Relaxed structures: NiTe

The outermost plane of Te on both faces of a (10-10) film of NiTe was replaced by S or Se. The film has 16 atoms in its cell. They relaxed, at the in-plane lattice that an earlier step gave it.

A (10-10) film of NiTe, about 14 Å thick, relaxed in PBEsol (VASP):
16
Lattice="3.9937 0 0 0 5.1832 0 0 0 25.6134" pbc="T T F"
Te 0 1.296 6.611
Ni 1.997 0.033 7.778
Ni 1.997 2.559 7.778
Te 0 3.887 8.723
Te 1.997 1.296 10.016
Ni 0 2.596 11.065
Ni 0 5.179 11.065
Te 1.997 3.887 12.207
Te 0 1.296 13.406
Ni 1.997 0.004 14.549
Ni 1.997 2.587 14.549
Te 0 3.887 15.598
Te 1.997 1.296 16.891
Ni 0 2.624 17.835
Ni 0 5.15 17.835
Te 1.997 3.887 19.002

A (10-10) film of NiTe, about 14 Å thick, with S for the outermost Te, relaxed in PBEsol (VASP):
16
Lattice="3.9937 0 0 0 5.1832 0 0 0 25.5282" pbc="T T F"
S 0 1.296 6.976
Ni 1.997 0.079 7.755
Ni 1.997 2.513 7.755
Te 0 3.887 8.66
Te 1.997 1.296 9.992
Ni 0 2.599 11.033
Ni 0 5.176 11.033
Te 1.997 3.887 12.162
Te 0 1.296 13.366
Ni 1.997 0.008 14.495
Ni 1.997 2.584 14.495
Te 0 3.887 15.536
Te 1.997 1.296 16.868
Ni 0 2.67 17.773
Ni 0 5.105 17.773
S 1.997 3.887 18.552

A (10-10) film of NiTe, about 14 Å thick, with Se for the outermost Te, relaxed in PBEsol (VASP):
16
Lattice="3.9937 0 0 0 5.1832 0 0 0 25.5282" pbc="T T F"
Se 0 1.296 6.796
Ni 1.997 0.055 7.751
Ni 1.997 2.536 7.751
Te 0 3.887 8.67
Te 1.997 1.296 9.984
Ni 0 2.598 11.027
Ni 0 5.177 11.027
Te 1.997 3.887 12.163
Te 0 1.296 13.365
Ni 1.997 0.007 14.501
Ni 1.997 2.585 14.501
Te 0 3.887 15.544
Te 1.997 1.296 16.858
Ni 0 2.647 17.777
Ni 0 5.128 17.777
Se 1.997 3.887 18.732
